Relaxed structures: IrRh2Fe3Co2

In IrRh2Fe3Co2, every Co atom was replaced by Cu, Pd or Pt. Each began in the structure of IrRh2Fe3Co2, and the atoms and the lattice relaxed within its symmetry.

IrRh2Fe3Pt2 (Fmmm), held on the lattice of IrRh2Fe3Co2, spin-polarized, relaxed in PBEsol (VASP):
{"group": "Fmmm", "cell": {"a": 7.158, "b": 7.304, "c": 7.348}, "sites": [["Fe", "4a", 0, 0, 0], ["Fe", "8d", 0.25, 0, 0.25], ["Ir", "4b", 0, 0, 0.5], ["Pt", "8e", 0.25, 0.25, 0], ["Rh", "8c", 0, 0.25, 0.25]]}
